Relaxed structures: Ti2NF2Cl

A uniaxial stress strained Ti2NF2Cl along [010]. Positive strain is tensile. Indices refer to the conventional cell of the ordered crystal (Pmmm). The atoms and the rest of the lattice relaxed, so that the only stress is the imposed one.

Ti2NF2Cl (Pmmm), -1% uniaxial strain along [010], relaxed in PBEsol (GPAW):
{"group": "Pmmm", "cell": {"a": 3.033, "b": 3.856, "c": 6.717}, "sites": [["Cl", "1d", 0.5, 0, 0.5], ["F", "2r", 0, 0.5, 0.2292], ["N", "1b", 0.5, 0, 0], ["Ti", "2q", 0, 0, 0.191]]}

Ti2NF2Cl (Pmmm), -2% uniaxial strain along [010], relaxed in PBEsol (GPAW):
{"group": "Pmmm", "cell": {"a": 3.035, "b": 3.817, "c": 6.728}, "sites": [["Cl", "1d", 0.5, 0, 0.5], ["F", "2r", 0, 0.5, 0.2311], ["N", "1b", 0.5, 0, 0], ["Ti", "2q", 0, 0, 0.1907]]}

Ti2NF2Cl (Pmmm), -3% uniaxial strain along [010], relaxed in PBEsol (GPAW):
{"group": "Pmmm", "cell": {"a": 3.037, "b": 3.778, "c": 6.741}, "sites": [["Cl", "1d", 0.5, 0, 0.5], ["F", "2r", 0, 0.5, 0.2336], ["N", "1b", 0.5, 0, 0], ["Ti", "2q", 0, 0, 0.1904]]}

Ti2NF2Cl (Pmmm), -3% uniaxial strain along [010], other dimensions held, relaxed in PBEsol (GPAW):
{"group": "Pmmm", "cell": {"a": 3.032, "b": 3.778, "c": 6.706}, "sites": [["Cl", "1d", 0.5, 0, 0.5], ["F", "2r", 0, 0.5, 0.2342], ["N", "1b", 0.5, 0, 0], ["Ti", "2q", 0, 0, 0.1911]]}
